Relaxed structures: ZnGa2O4

One point defect at a time was put into ZnGa2O4: O vacancy; Zn vacancy; Zn-on-Ga antisite. The perfect cell has 28 atoms. Its lattice was held, and the atoms relaxed.

A neutral Zn-on-Ga antisite in ZnGa2O4 (Fd-3m), 28-atom cell, spin-polarized, relaxed in PBEsol (VASP):
{"group": "P2/m", "cell": {"a": 5.906, "b": 5.906, "c": 8.352, "beta": 90.0}, "sites": [["Ga", "1d", 0.5, 0, 0], ["Ga", "1f", 0, 0.5, 0.5], ["Ga", "1h", 0.5, 0.5, 0.5], ["Ga", "4o", 0.2505, 0.2498, 0.7502], ["O", "2m", 0.0259, 0, 0.7556], ["O", "2m", 0.4783, 0, 0.7603], ["O", "2n", 0.0226, 0.5, 0.7387], ["O", "2n", 0.478, 0.5, 0.7371], ["O", "4o", 0.2499, 0.2731, 0.511], ["O", "4o", 0.2576, 0.2319, 0.9871], ["Zn", "1a", 0, 0, 0], ["Zn", "2m", 0.2499, 0, 0.3751], ["Zn", "2n", 0.2502, 0.5, 0.1254]]}
